Relaxed structures: PdNiAuIn

In PdNiAuIn, a fraction x of the Au atoms was replaced by Cu. Every composition used one cell of 12 atoms with 3 of these sites, and the atoms and the lattice relaxed.

PdNiAuIn (P-1), relaxed in r2SCAN:
{"group": "P-1", "cell": {"a": 3.787, "b": 4.009, "c": 4.097, "alpha": 89.96, "beta": 89.95, "gamma": 89.97}, "sites": [["Au", "1e", 0.5, 0.5, 0], ["In", "1f", 0.5, 0, 0.5], ["Ni", "1a", 0, 0, 0], ["Pd", "1g", 0, 0.5, 0.5]]}

PdNiAuIn (P-1), relaxed in PBEsol:
{"group": "P-1", "cell": {"a": 3.762, "b": 3.994, "c": 4.063, "alpha": 89.97, "beta": 89.97, "gamma": 89.96}, "sites": [["Au", "1e", 0.5, 0.5, 0], ["In", "1f", 0.5, 0, 0.5], ["Ni", "1a", 0, 0, 0], ["Pd", "1g", 0, 0.5, 0.5]]}

PdNiAuIn (P-1), relaxed in HSE06:
{"group": "P-1", "cell": {"a": 3.774, "b": 4.023, "c": 4.104, "alpha": 89.95, "beta": 89.94, "gamma": 89.98}, "sites": [["Au", "1e", 0.5, 0.5, 0], ["In", "1f", 0.5, 0, 0.5], ["Ni", "1a", 0, 0, 0], ["Pd", "1g", 0, 0.5, 0.5]]}

Pd3Ni3CuAu2In3 (P-1), relaxed in PBEsol:
{"group": "P-1", "cell": {"a": 5.461, "b": 5.468, "c": 6.757, "alpha": 86.92, "beta": 86.94, "gamma": 62.18}, "sites": [["Au", "2i", 0.1687, 0.6619, 0.8383], ["Cu", "1f", 0.5, 0, 0.5], ["In", "1g", 0, 0.5, 0.5], ["In", "2i", 0.3309, 0.8411, 0.1722], ["Ni", "1b", 0, 0, 0.5], ["Ni", "2i", 0.3343, 0.332, 0.1723], ["Pd", "1h", 0.5, 0.5, 0.5], ["Pd", "2i", 0.1753, 0.1583, 0.824]]}

Pd3Ni3CuAu2In3 (P-1), relaxed in HSE06:
{"group": "P-1", "cell": {"a": 5.491, "b": 5.505, "c": 6.812, "alpha": 86.47, "beta": 86.59, "gamma": 62.49}, "sites": [["Au", "2i", 0.1683, 0.6638, 0.8368], ["Cu", "1f", 0.5, 0, 0.5], ["In", "1g", 0, 0.5, 0.5], ["In", "2i", 0.3302, 0.8392, 0.1711], ["Ni", "1b", 0, 0, 0.5], ["Ni", "2i", 0.333, 0.3316, 0.1716], ["Pd", "1h", 0.5, 0.5, 0.5], ["Pd", "2i", 0.176, 0.1601, 0.8248]]}

Pd3Ni3Cu2AuIn3 (P-1), relaxed in PBEsol:
{"group": "P-1", "cell": {"a": 5.388, "b": 5.437, "c": 6.687, "alpha": 86.7, "beta": 87.67, "gamma": 62.01}, "sites": [["Au", "1c", 0, 0.5, 0], ["Cu", "2i", 0.3285, 0.8343, 0.6708], ["In", "1d", 0.5, 0, 0], ["In", "2i", 0.175, 0.6644, 0.339], ["Ni", "1a", 0, 0, 0], ["Ni", "2i", 0.3323, 0.3329, 0.6644], ["Pd", "1e", 0.5, 0.5, 0], ["Pd", "2i", 0.1769, 0.1576, 0.3429]]}

PdNiCuIn (P-1), relaxed in r2SCAN:
{"group": "P-1", "cell": {"a": 3.69, "b": 3.827, "c": 3.996, "alpha": 90.02, "beta": 90.0, "gamma": 90.12}, "sites": [["Cu", "1f", 0.5, 0, 0.5], ["In", "1e", 0.5, 0.5, 0], ["Ni", "1a", 0, 0, 0], ["Pd", "1g", 0, 0.5, 0.5]]}

PdNiCuIn (P-1), relaxed in PBEsol:
{"group": "P-1", "cell": {"a": 3.686, "b": 3.8, "c": 3.967, "alpha": 89.97, "beta": 89.99, "gamma": 89.89}, "sites": [["Cu", "1f", 0.5, 0, 0.5], ["In", "1e", 0.5, 0.5, 0], ["Ni", "1a", 0, 0, 0], ["Pd", "1g", 0, 0.5, 0.5]]}
